Tetragonal Ni2Ir2GeSi from first principles

This crystal was modelled from Pt4GeSi (P4/mmm) by replacing Pt by Ni, then making a 2 + 2 superlattice of Ni and Pd (001) planes, then replacing Pd by Ir.

The geometry is from PBEsol (VASP, 500 eV cutoff) under symmetry constraints. Single-point runs followed with TASK (VASP). Values from the machine-learned potential MACE-MPA-0 follow a separate relaxation.

Computing times, on virtual CPUs of a shared Intel Xeon server
Method | k-points | One run
PBEsol (VASP) | 9×9×3 | not given
r2SCAN (GPAW) | 9×9×3 | 4 min on 8 CPUs
TASK (VASP) | 9×9×3 | not given
MACE-MPA-0 | n/a | under 1 s on 1 CPU
PBEsol+DMFT (w2dynamics) | 10×10×4 | not given
One run is the wall time to compute the 12-atom cell from scratch, at fixed geometry with those k-points, plus any analysis of its bands, orbitals and charges, which differs between methods. DMFT's k-points and times are for primitive cells, which can have fewer atoms, and one run covers its bands and all the iterations of its loop.

The properties listed below are for a state with no moment on Ni. TASK is a meta-GGA for band gaps, whose exchange depends strongly on the kinetic energy density, with LDA correlation. The density of states is a broadened average over interpolated bands, and can be 20% or more from the value at the Fermi level itself.

The crystal is tetragonal (P4/mmm). Its primitive cell in extended XYZ format, in Å:
12
Lattice="3.9274 0 0 0 3.9274 0 0 0 10.8832" pbc="T T T"
Si 1.964 1.964 2.721
Si 1.964 1.964 8.162
Ge 0 0 10.714
Ge 0 0 5.611
Ir 0 1.964 1.304
Ir 0 1.964 4.138
Ir 1.964 0 1.304
Ir 1.964 0 4.138
Ni 0 1.964 6.925
Ni 0 1.964 9.4
Ni 1.964 0 6.925
Ni 1.964 0 9.4

Property | PBEsol | MACE-MPA-0 | TASK
Formation energy (eV/atom) | −0.264 | −0.267 | n/a
Volume per atom (Å³) | 13.99 | 14.52 | n/a
Bulk modulus (GPa) | n/a | 182 | n/a
Density of states within 0.4 eV of E_F (states/eV per atom) | 0.67 | n/a | 0.58

It has no band gap in PBEsol, and the states at the Fermi level are mainly Ir d and Ni d. Dynamical mean-field theory (PBEsol+DMFT in w2dynamics; U = 8.5 eV and J = 0.93 eV on Ni d) describes the paramagnet at 600 K. Such results depend on U and J. The paramagnet is a Fermi liquid. It has a mass enhancement of 1.1 and no large unscreened d moment.

At 0 K, MACE-MPA-0 finds no imaginary vibration in a supercell of 48 atoms.